Relaxed structures: VCr2Mn

In VCr2Mn, one Mn atom in 8 was replaced by Co, Ni or Cd. All runs used one cell of 32 atoms, in which the atoms and the lattice relaxed.

VCr2Mn (I4/mmm), relaxed in r2SCAN:
{"group": "I4/mmm", "cell": {"a": 4.017, "c": 11.382}, "sites": [["Cr", "4c", 0, 0.5, 0], ["Cr", "4e", 0, 0, 0.3758], ["Mn", "4d", 0, 0.5, 0.25], ["V", "4e", 0, 0, 0.1262]]}

VCr2Mn (I4/mmm), relaxed in r2SCAN+rVV10:
{"group": "I4/mmm", "cell": {"a": 4.008, "c": 11.355}, "sites": [["Cr", "4c", 0, 0.5, 0], ["Cr", "4e", 0, 0, 0.3758], ["Mn", "4d", 0, 0.5, 0.25], ["V", "4e", 0, 0, 0.1262]]}

VCr2Mn (I4/mmm), relaxed in HSE06:
{"group": "I4/mmm", "cell": {"a": 3.996, "c": 11.317}, "sites": [["Cr", "4c", 0, 0.5, 0], ["Cr", "4e", 0, 0, 0.3757], ["Mn", "4d", 0, 0.5, 0.25], ["V", "4e", 0, 0, 0.1263]]}

VCr2Mn (I4/mmm), relaxed in HSEsol:
{"group": "I4/mmm", "cell": {"a": 3.964, "c": 11.225}, "sites": [["Cr", "4c", 0, 0.5, 0], ["Cr", "4e", 0, 0, 0.3757], ["Mn", "4d", 0, 0.5, 0.25], ["V", "4e", 0, 0, 0.1262]]}

Co substituting for Mn in VCr2Mn (I4/mmm), 1 in 8, spin-polarized, relaxed in r2SCAN (doubtful):
{"group": "I-42m", "cell": {"a": 5.953, "c": 23.629}, "sites": [["Co", "2b", 0, 0, 0.5], ["Cr", "4e", 0, 0, 0.125], ["Cr", "4e", 0, 0, 0.3756], ["Cr", "8h", 0, 0.5, 0.1247], ["Cr", "8i", 0.2495, 0.2495, 0.9364], ["Cr", "8i", 0.25, 0.25, 0.814], ["Mn", "2a", 0, 0, 0], ["Mn", "4c", 0, 0.5, 0], ["Mn", "4d", 0, 0.5, 0.25], ["Mn", "4e", 0, 0, 0.2502], ["V", "8i", 0.2452, 0.2452, 0.561], ["V", "8i", 0.25, 0.25, 0.1874]]}

Co substituting for Mn in VCr2Mn (I4/mmm), 1 in 8, spin-polarized, relaxed in PBEsol:
{"group": "I-42m", "cell": {"a": 5.653, "c": 22.631}, "sites": [["Co", "2b", 0, 0, 0.5], ["Cr", "4e", 0, 0, 0.1254], ["Cr", "4e", 0, 0, 0.3757], ["Cr", "8h", 0, 0.5, 0.125], ["Cr", "8i", 0.2472, 0.2472, 0.936], ["Cr", "8i", 0.2498, 0.2498, 0.3127], ["Mn", "2a", 0, 0, 0], ["Mn", "4c", 0, 0.5, 0], ["Mn", "4d", 0, 0.5, 0.25], ["Mn", "4e", 0, 0, 0.2503], ["V", "8i", 0.2495, 0.2495, 0.062], ["V", "8i", 0.2499, 0.2499, 0.6879]]}

Co substituting for Mn in VCr2Mn (I4/mmm), 1 in 8, spin-polarized, relaxed in r2SCAN+rVV10 (doubtful):
{"group": "I-42m", "cell": {"a": 5.922, "c": 23.513}, "sites": [["Co", "2b", 0, 0, 0.5], ["Cr", "4e", 0, 0, 0.1251], ["Cr", "4e", 0, 0, 0.3756], ["Cr", "8h", 0, 0.5, 0.1247], ["Cr", "8i", 0.2494, 0.2494, 0.9364], ["Cr", "8i", 0.25, 0.25, 0.314], ["Mn", "2a", 0, 0, 0], ["Mn", "4c", 0, 0.5, 0], ["Mn", "4d", 0, 0.5, 0.25], ["Mn", "4e", 0, 0, 0.2502], ["V", "8i", 0.2455, 0.2455, 0.561], ["V", "8i", 0.25, 0.25, 0.1875]]}

Ni substituting for Mn in VCr2Mn (I4/mmm), 1 in 8, spin-polarized, relaxed in r2SCAN (doubtful):
{"group": "I-42m", "cell": {"a": 5.969, "c": 23.629}, "sites": [["Cr", "4e", 0, 0, 0.1253], ["Cr", "4e", 0, 0, 0.3757], ["Cr", "8h", 0, 0.5, 0.1247], ["Cr", "8i", 0.2479, 0.2479, 0.9361], ["Cr", "8i", 0.2499, 0.2499, 0.3139], ["Mn", "2a", 0, 0, 0], ["Mn", "4c", 0, 0.5, 0], ["Mn", "4d", 0, 0.5, 0.25], ["Mn", "4e", 0, 0, 0.2503], ["Ni", "2b", 0, 0, 0.5], ["V", "8i", 0.2452, 0.2452, 0.5611], ["V", "8i", 0.25, 0.25, 0.1874]]}

Ni substituting for Mn in VCr2Mn (I4/mmm), 1 in 8, spin-polarized, relaxed in PBEsol:
{"group": "I-42m", "cell": {"a": 5.657, "c": 22.626}, "sites": [["Cr", "4e", 0, 0, 0.1256], ["Cr", "4e", 0, 0, 0.376], ["Cr", "8h", 0, 0.5, 0.125], ["Cr", "8i", 0.2463, 0.2463, 0.9357], ["Cr", "8i", 0.2497, 0.2497, 0.3127], ["Mn", "2a", 0, 0, 0], ["Mn", "4c", 0, 0.5, 0], ["Mn", "4d", 0, 0.5, 0.25], ["Mn", "4e", 0, 0, 0.2504], ["Ni", "2b", 0, 0, 0.5], ["V", "8i", 0.2485, 0.2485, 0.0621], ["V", "8i", 0.2499, 0.2499, 0.6878]]}

Ni substituting for Mn in VCr2Mn (I4/mmm), 1 in 8, spin-polarized, relaxed in r2SCAN+rVV10 (doubtful):
{"group": "I-42m", "cell": {"a": 5.938, "c": 23.514}, "sites": [["Cr", "4e", 0, 0, 0.1253], ["Cr", "4e", 0, 0, 0.3758], ["Cr", "8h", 0, 0.5, 0.1247], ["Cr", "8i", 0.2478, 0.2478, 0.9361], ["Cr", "8i", 0.2499, 0.2499, 0.3139], ["Mn", "2a", 0, 0, 0], ["Mn", "4c", 0, 0.5, 0], ["Mn", "4d", 0, 0.5, 0.25], ["Mn", "4e", 0, 0, 0.2503], ["Ni", "2b", 0, 0, 0.5], ["V", "8i", 0.2456, 0.2456, 0.5612], ["V", "8i", 0.25, 0.25, 0.6874]]}

Cd substituting for Mn in VCr2Mn (I4/mmm), 1 in 8, relaxed in r2SCAN:
{"group": "I-42m", "cell": {"a": 5.728, "c": 22.944}, "sites": [["Cd", "2b", 0, 0, 0.5], ["Cr", "4e", 0, 0, 0.1266], ["Cr", "4e", 0, 0, 0.3743], ["Cr", "8h", 0, 0.5, 0.1264], ["Cr", "8i", 0.2426, 0.2426, 0.9336], ["Cr", "8i", 0.249, 0.249, 0.3118], ["Mn", "2a", 0, 0, 0], ["Mn", "4c", 0, 0.5, 0], ["Mn", "4d", 0, 0.5, 0.25], ["Mn", "4e", 0, 0, 0.2502], ["V", "8i", 0.2414, 0.2414, 0.0646], ["V", "8i", 0.2498, 0.2498, 0.6888]]}

Cd substituting for Mn in VCr2Mn (I4/mmm), 1 in 8, relaxed in PBEsol:
{"group": "I-42m", "cell": {"a": 5.697, "c": 22.805}, "sites": [["Cd", "2b", 0, 0, 0.5], ["Cr", "4e", 0, 0, 0.1266], ["Cr", "4e", 0, 0, 0.3741], ["Cr", "8h", 0, 0.5, 0.1264], ["Cr", "8i", 0.2424, 0.2424, 0.9335], ["Cr", "8i", 0.2491, 0.2491, 0.312], ["Mn", "2a", 0, 0, 0], ["Mn", "4c", 0, 0.5, 0], ["Mn", "4d", 0, 0.5, 0.25], ["Mn", "4e", 0, 0, 0.2502], ["V", "8i", 0.2415, 0.2415, 0.0648], ["V", "8i", 0.2498, 0.2498, 0.6887]]}

Cd substituting for Mn in VCr2Mn (I4/mmm), 1 in 8, relaxed in r2SCAN+rVV10:
{"group": "I-42m", "cell": {"a": 5.714, "c": 22.885}, "sites": [["Cd", "2b", 0, 0, 0.5], ["Cr", "4e", 0, 0, 0.1266], ["Cr", "4e", 0, 0, 0.3744], ["Cr", "8h", 0, 0.5, 0.1263], ["Cr", "8i", 0.2426, 0.2426, 0.9337], ["Cr", "8i", 0.249, 0.249, 0.3118], ["Mn", "2a", 0, 0, 0], ["Mn", "4c", 0, 0.5, 0], ["Mn", "4d", 0, 0.5, 0.25], ["Mn", "4e", 0, 0, 0.2502], ["V", "8i", 0.2415, 0.2415, 0.0646], ["V", "8i", 0.2498, 0.2498, 0.6888]]}

Cd substituting for Mn in VCr2Mn (I4/mmm), 1 in 8, relaxed in HSE06:
{"group": "I-42m", "cell": {"a": 5.698, "c": 22.831}, "sites": [["Cd", "2b", 0, 0, 0.5], ["Cr", "4e", 0, 0, 0.1266], ["Cr", "4e", 0, 0, 0.3747], ["Cr", "8h", 0, 0.5, 0.1263], ["Cr", "8i", 0.243, 0.243, 0.9335], ["Cr", "8i", 0.2487, 0.2487, 0.3117], ["Mn", "2a", 0, 0, 0], ["Mn", "4c", 0, 0.5, 0], ["Mn", "4d", 0, 0.5, 0.25], ["Mn", "4e", 0, 0, 0.2502], ["V", "8i", 0.2406, 0.2406, 0.0646], ["V", "8i", 0.2496, 0.2496, 0.6889]]}

Cd substituting for Mn in VCr2Mn (I4/mmm), 1 in 8, relaxed in HSEsol:
{"group": "I-42m", "cell": {"a": 5.65, "c": 22.644}, "sites": [["Cd", "2b", 0, 0, 0.5], ["Cr", "4e", 0, 0, 0.1266], ["Cr", "4e", 0, 0, 0.3746], ["Cr", "8h", 0, 0.5, 0.1263], ["Cr", "8i", 0.2429, 0.2429, 0.9335], ["Cr", "8i", 0.2488, 0.2488, 0.3118], ["Mn", "2a", 0, 0, 0], ["Mn", "4c", 0, 0.5, 0], ["Mn", "4d", 0, 0.5, 0.25], ["Mn", "4e", 0, 0, 0.2502], ["V", "8i", 0.2408, 0.2408, 0.0646], ["V", "8i", 0.2497, 0.2497, 0.6889]]}
